Cubic V2GaS4 from first principles

This crystal was built from Cr2GaS4 (Fd-3m) by replacing Cr by V.

How was it computed?
We optimised the atoms and lattice with plane-wave r2SCAN in our DFT code, keeping the symmetry. For comparison we relaxed it with PBEsol (our DFT code).

Computing times, on virtual CPUs of a shared AMD EPYC server
Method | k-points | One run
r2SCAN (our DFT code) | 6×6×6 | 97 s on 1 CPU
PBEsol (our DFT code) | 6×6×6 | 62 s on 1 CPU
r2SCAN (our DFT code, second run) | 6×6×6 | 58 s on 1 CPU
One run is the wall time to compute the 14-atom cell from scratch, at fixed geometry with those k-points, plus any analysis of its bands, orbitals and charges, which differs between methods.

r2SCAN tends to overstate a metal's moments. The formation energy's elemental references include the S8 molecule. Bulk V2GaS4 was computed with parallel spins. At its relaxed geometry under PBEsol, the lower of two antiparallel starts ends about 75 meV per magnetic atom lower, so the moment, gap and stability given are not the ground state's.

Where are the atoms?
The crystal is cubic (Fd-3m). Its primitive cell in extended XYZ format, in Å:
14
Lattice="0 5.052 5.052 5.052 0 5.052 5.052 5.052 0" pbc="T T T"
S 8.909 8.909 8.909
S 3.722 3.722 3.722
S 3.722 6.383 6.383
S 8.909 6.248 6.248
S 6.248 6.248 8.909
S 6.383 6.383 3.722
S 6.383 3.722 6.383
S 6.248 8.909 6.248
V 1.263 1.263 1.263
V 1.263 3.789 3.789
V 3.789 3.789 1.263
V 3.789 1.263 3.789
Ga 7.578 7.578 7.578
Ga 5.052 5.052 5.052

What does the calculation predict?
Formation energy (eV/atom): r2SCAN gives −1.134, PBEsol gives −0.844
Spin moment per atom (μB): r2SCAN gives 0.70, PBEsol gives 0.66
Volume per atom (Å³): r2SCAN gives 18.42, PBEsol gives 17.72
Bulk modulus (GPa): PBEsol gives 90

It has no band gap in r2SCAN, and the states at the Fermi level are mainly V d. The hybrid HSE06 in our DFT code has no result, as its electronic state failed the program's own checks. The hybrid HSE06 in the program VASP has no result, as it failed a test of convergence.

What is known of its stability?
At 0 K, r2SCAN finds it unstable against strain.